Relaxed structures: Zr6In2N

In Zr6In2N, one N atom in 4 was replaced by O or P. All runs used one cell of 36 atoms, in which the atoms and the lattice relaxed.

Zr6In2N (Fm-3m), relaxed in LDA (our DFT code):
{"group": "Fm-3m", "cell": {"a": 8.833}, "sites": [["In", "8c", 0.25, 0.25, 0.25], ["N", "4a", 0, 0, 0], ["Zr", "24e", 0, 0, 0.2523]]}

Zr6In2N (Fm-3m), relaxed in r2SCAN+D3(BJ)-ATM (our DFT code):
{"group": "Fm-3m", "cell": {"a": 8.976}, "sites": [["In", "8c", 0.25, 0.25, 0.25], ["N", "4a", 0, 0, 0], ["Zr", "24e", 0, 0, 0.2528]]}

Zr6In2N (Fm-3m), relaxed in HSE06 (our DFT code):
{"group": "Fm-3m", "cell": {"a": 8.986}, "sites": [["In", "8c", 0.25, 0.25, 0.25], ["N", "4a", 0, 0, 0], ["Zr", "24e", 0, 0, 0.2526]]}

Zr6In2N (Fm-3m), relaxed in HSE12s (our DFT code):
{"group": "Fm-3m", "cell": {"a": 8.99}, "sites": [["In", "8c", 0.25, 0.25, 0.25], ["N", "4a", 0, 0, 0], ["Zr", "24e", 0, 0, 0.2521]]}

O substituting for N in Zr6In2N (Fm-3m), 1 in 4, relaxed in r2SCAN (our DFT code):
{"group": "Pm-3m", "cell": {"a": 9.003}, "sites": [["In", "8g", 0.2502, 0.2502, 0.2502], ["N", "3c", 0, 0.5, 0.5], ["O", "1a", 0, 0, 0], ["Zr", "6e", 0, 0, 0.2547], ["Zr", "6f", 0.252, 0.5, 0.5], ["Zr", "12h", 0, 0.2463, 0.5]]}

O substituting for N in Zr6In2N (Fm-3m), 1 in 4, relaxed in PBEsol (VASP):
{"group": "Pm-3m", "cell": {"a": 8.91}, "sites": [["In", "8g", 0.2502, 0.2502, 0.2502], ["N", "3c", 0, 0.5, 0.5], ["O", "1a", 0, 0, 0], ["Zr", "6e", 0, 0, 0.254], ["Zr", "6f", 0.2517, 0.5, 0.5], ["Zr", "12h", 0, 0.2467, 0.5]]}

O substituting for N in Zr6In2N (Fm-3m), 1 in 4, relaxed in LDA (our DFT code):
{"group": "Pm-3m", "cell": {"a": 8.83}, "sites": [["In", "8g", 0.2502, 0.2502, 0.2502], ["N", "3c", 0, 0.5, 0.5], ["O", "1a", 0, 0, 0], ["Zr", "6e", 0, 0, 0.2537], ["Zr", "6f", 0.2518, 0.5, 0.5], ["Zr", "12h", 0, 0.2467, 0.5]]}

O substituting for N in Zr6In2N (Fm-3m), 1 in 4, relaxed in r2SCAN+D3(BJ)-ATM (our DFT code):
{"group": "Pm-3m", "cell": {"a": 8.972}, "sites": [["In", "8g", 0.2502, 0.2502, 0.2502], ["N", "3c", 0, 0.5, 0.5], ["O", "1a", 0, 0, 0], ["Zr", "6e", 0, 0, 0.2547], ["Zr", "6f", 0.2522, 0.5, 0.5], ["Zr", "12h", 0, 0.2461, 0.5]]}

O substituting for N in Zr6In2N (Fm-3m), 1 in 4, relaxed in HSE06 (our DFT code):
{"group": "Pm-3m", "cell": {"a": 8.982}, "sites": [["In", "8g", 0.2503, 0.2503, 0.2503], ["N", "3c", 0, 0.5, 0.5], ["O", "1a", 0, 0, 0], ["Zr", "6e", 0, 0, 0.2549], ["Zr", "6f", 0.2518, 0.5, 0.5], ["Zr", "12h", 0, 0.2461, 0.5]]}

O substituting for N in Zr6In2N (Fm-3m), 1 in 4, relaxed in HSE12s (our DFT code):
{"group": "Pm-3m", "cell": {"a": 8.985}, "sites": [["In", "8g", 0.2503, 0.2503, 0.2503], ["N", "3c", 0, 0.5, 0.5], ["O", "1a", 0, 0, 0], ["Zr", "6e", 0, 0, 0.2544], ["Zr", "6f", 0.2515, 0.5, 0.5], ["Zr", "12h", 0, 0.2466, 0.5]]}

P substituting for N in Zr6In2N (Fm-3m), 1 in 4, relaxed in r2SCAN (our DFT code):
{"group": "Pm-3m", "cell": {"a": 9.087}, "sites": [["In", "8g", 0.2503, 0.2503, 0.2503], ["N", "3c", 0, 0.5, 0.5], ["P", "1a", 0, 0, 0], ["Zr", "6e", 0, 0, 0.2739], ["Zr", "6f", 0.2561, 0.5, 0.5], ["Zr", "12h", 0, 0.2524, 0.5]]}

P substituting for N in Zr6In2N (Fm-3m), 1 in 4, relaxed in PBEsol (VASP):
{"group": "Pm-3m", "cell": {"a": 8.992}, "sites": [["In", "8g", 0.2498, 0.2498, 0.2498], ["N", "3c", 0, 0.5, 0.5], ["P", "1a", 0, 0, 0], ["Zr", "6e", 0, 0, 0.2737], ["Zr", "6f", 0.2552, 0.5, 0.5], ["Zr", "12h", 0, 0.2525, 0.5]]}

P substituting for N in Zr6In2N (Fm-3m), 1 in 4, relaxed in LDA (our DFT code):
{"group": "Pm-3m", "cell": {"a": 8.912}, "sites": [["In", "8g", 0.2498, 0.2498, 0.2498], ["N", "3c", 0, 0.5, 0.5], ["P", "1a", 0, 0, 0], ["Zr", "6e", 0, 0, 0.2739], ["Zr", "6f", 0.255, 0.5, 0.5], ["Zr", "12h", 0, 0.2524, 0.5]]}

P substituting for N in Zr6In2N (Fm-3m), 1 in 4, relaxed in r2SCAN+D3(BJ)-ATM (our DFT code):
{"group": "Pm-3m", "cell": {"a": 9.056}, "sites": [["In", "8g", 0.2502, 0.2502, 0.2502], ["N", "3c", 0, 0.5, 0.5], ["P", "1a", 0, 0, 0], ["Zr", "6e", 0, 0, 0.2739], ["Zr", "6f", 0.2562, 0.5, 0.5], ["Zr", "12h", 0, 0.2522, 0.5]]}

P substituting for N in Zr6In2N (Fm-3m), 1 in 4, relaxed in HSE06 (our DFT code):
{"group": "Pm-3m", "cell": {"a": 9.067}, "sites": [["In", "8g", 0.2504, 0.2504, 0.2504], ["N", "3c", 0, 0.5, 0.5], ["P", "1a", 0, 0, 0], ["Zr", "6e", 0, 0, 0.2742], ["Zr", "6f", 0.2566, 0.5, 0.5], ["Zr", "12h", 0, 0.2528, 0.5]]}

P substituting for N in Zr6In2N (Fm-3m), 1 in 4, relaxed in HSE12s (our DFT code):
{"group": "Pm-3m", "cell": {"a": 9.072}, "sites": [["In", "8g", 0.2503, 0.2503, 0.2503], ["N", "3c", 0, 0.5, 0.5], ["P", "1a", 0, 0, 0], ["Zr", "6e", 0, 0, 0.2736], ["Zr", "6f", 0.256, 0.5, 0.5], ["Zr", "12h", 0, 0.2531, 0.5]]}
